SrMnAgP (P4/nmm)

This crystal was built from SrMnZnP (P4/nmm) by replacing Zn by Ag.

The DFT code relaxed the cell in r2SCAN, with the DFT code's soft PAW datasets, plane waves to 500 eV, Gaussian smearing of 0.1 eV. A copy was also relaxed with the hybrid HSE06 and PBEsol.

Computing times, on virtual CPUs of a shared AMD EPYC server
Method | k-points | One run
r2SCAN | 11×11×4 | 3 min on 1 CPU
PBEsol | 11×11×4 | 78 s on 1 CPU
HSE06 | 9×9×3 | 71 s on 12 CPUs
PBEsol+DMFT (w2dynamics) | 10×10×4 | not given
One run is the wall time to compute the 8-atom cell from scratch, at fixed geometry with those k-points, plus any analysis of its bands, orbitals and charges, which differs between methods. DMFT's k-points and times are for primitive cells, which can have fewer atoms, and one run covers its bands and all the iterations of its loop.

A machine-learned potential finds that this structure, once disturbed, distorts and gains at least 48 meV per atom. r2SCAN tends to overstate a metal's moments. The formation energy's elemental references include antiferromagnetic fcc Mn and orthorhombic P. HSE06 tends to make a metal's bands too wide and its moments too large, so a GGA is often nearer to measurement. The density of states is a broadened average over interpolated bands, and can be 20% or more from the value at the Fermi level itself. The spins were started parallel, and another order may lie lower.

Property | Method and value
Formation energy (eV/atom) | r2SCAN gives −0.582, PBEsol gives −0.577
Spin moment per atom (μB) | r2SCAN gives 0.56, HSE06 gives 1.13, PBEsol gives 0.38
Volume per atom (Å³) | r2SCAN gives 20.64, PBEsol gives 19.75
Bulk modulus (GPa) | PBEsol gives 71
Density of states at E_F (states/eV per atom) | r2SCAN gives 0.47, HSE06 gives 0.27, PBEsol gives 0.52
Shear modulus (GPa) | PBEsol gives 27

It has no band gap in r2SCAN. It has none in HSE06 either. Dynamical mean-field theory (PBEsol+DMFT in w2dynamics; U = 6 eV and J = 0.76 eV on Mn d; a static U of 2 eV on P p) describes the paramagnet at 600 K. Such results depend on U and J, and some true Mott insulators stay metals. The paramagnet is a bad metal, in which d electrons of Mn scatter too strongly to form quasiparticles, so it has no mass enhancement. It has unscreened d moments of up to 2.3 μB.

At 0 K, PBEsol finds no imaginary vibration at the zone centre, though the machine-learned potential PET-OMat-S finds it unstable, with imaginary vibration in a supercell of 32 atoms (down to 37i cm⁻¹).

The crystal is tetragonal (P4/nmm). Its primitive cell in POSCAR format:
SrMnAgP
1.0
3.7939 0 0
0 3.7939 0
0 0 11.4697
P Mn Ag Sr
2 2 2 2
Direct
0.5 0 0.8801
0 0.5 0.1199
0 0 0
0.5 0.5 0
0 0 0.5
0.5 0.5 0.5
0.5 0 0.2535
0 0.5 0.7465